Relaxed structures: CaVO3

In CaVO3, every O atom was replaced by S or Se. Each began in the structure of CaVO3, and the atoms and the lattice relaxed within its symmetry.

CaVO3 (Pnma), relaxed in HSEsol:
{"group": "Pnma", "cell": {"a": 5.262, "b": 7.409, "c": 5.239}, "sites": [["Ca", "4c", 0.0283, 0.25, 0.4958], ["O", "4c", 0.0073, 0.75, 0.0517], ["O", "8d", 0.2182, 0.5269, 0.7175], ["V", "4a", 0, 0, 0]]}

CaVS3 (Pnma), spin-polarized, relaxed in PBEsol:
{"group": "Pnma", "cell": {"a": 6.584, "b": 9.004, "c": 6.132}, "sites": [["Ca", "4c", 0.0997, 0.25, 0.4595], ["S", "4c", 0.0082, 0.75, 0.1063], ["S", "8d", 0.1888, 0.5487, 0.6787], ["V", "4a", 0, 0, 0]]}

CaVS3 (Pnma), spin-polarized, relaxed in r2SCAN+rVV10:
{"group": "Pnma", "cell": {"a": 6.671, "b": 9.093, "c": 6.202}, "sites": [["Ca", "4c", 0.0975, 0.25, 0.4609], ["S", "4c", 0.0134, 0.75, 0.1109], ["S", "8d", 0.1895, 0.5513, 0.679], ["V", "4a", 0, 0, 0]]}

CaVS3 (Pnma), spin-polarized, relaxed in HSEsol:
{"group": "Pnma", "cell": {"a": 6.637, "b": 8.965, "c": 6.208}, "sites": [["Ca", "4c", 0.0913, 0.25, 0.468], ["S", "4c", 0.0157, 0.75, 0.1041], ["S", "8d", 0.1912, 0.5521, 0.6862], ["V", "4a", 0, 0, 0]]}

CaVS3 (Pnma), spin-polarized, relaxed in HSE06:
{"group": "Pnma", "cell": {"a": 6.691, "b": 9.056, "c": 6.286}, "sites": [["Ca", "4c", 0.0888, 0.25, 0.4694], ["S", "4c", 0.0175, 0.75, 0.1038], ["S", "8d", 0.1921, 0.5521, 0.6886], ["V", "4a", 0, 0, 0]]}

CaVSe3 (Pnma), spin-polarized, relaxed in PBEsol:
{"group": "Pnma", "cell": {"a": 6.905, "b": 9.475, "c": 6.399}, "sites": [["Ca", "4c", 0.1127, 0.25, 0.4475], ["Se", "4c", 0.0074, 0.75, 0.1219], ["Se", "8d", 0.1819, 0.5511, 0.6689], ["V", "4a", 0, 0, 0]]}

CaVSe3 (Pnma), spin-polarized, relaxed in r2SCAN+rVV10:
{"group": "Pnma", "cell": {"a": 7.005, "b": 9.563, "c": 6.474}, "sites": [["Ca", "4c", 0.109, 0.25, 0.4512], ["Se", "4c", 0.0127, 0.75, 0.1237], ["Se", "8d", 0.1837, 0.5537, 0.67], ["V", "4a", 0, 0, 0]]}

CaVSe3 (Pnma), spin-polarized, relaxed in HSEsol:
{"group": "Pnma", "cell": {"a": 6.874, "b": 9.675, "c": 6.349}, "sites": [["Ca", "4c", 0.1154, 0.25, 0.4449], ["Se", "4c", 0.0056, 0.75, 0.1168], ["Se", "8d", 0.1727, 0.5474, 0.6557], ["V", "4a", 0, 0, 0]]}

CaVSe3 (Pnma), spin-polarized, relaxed in HSE06:
{"group": "Pnma", "cell": {"a": 6.935, "b": 9.857, "c": 6.446}, "sites": [["Ca", "4c", 0.1112, 0.25, 0.4544], ["Se", "4c", 0.0062, 0.75, 0.1087], ["Se", "8d", 0.1692, 0.5459, 0.6545], ["V", "4a", 0, 0, 0]]}
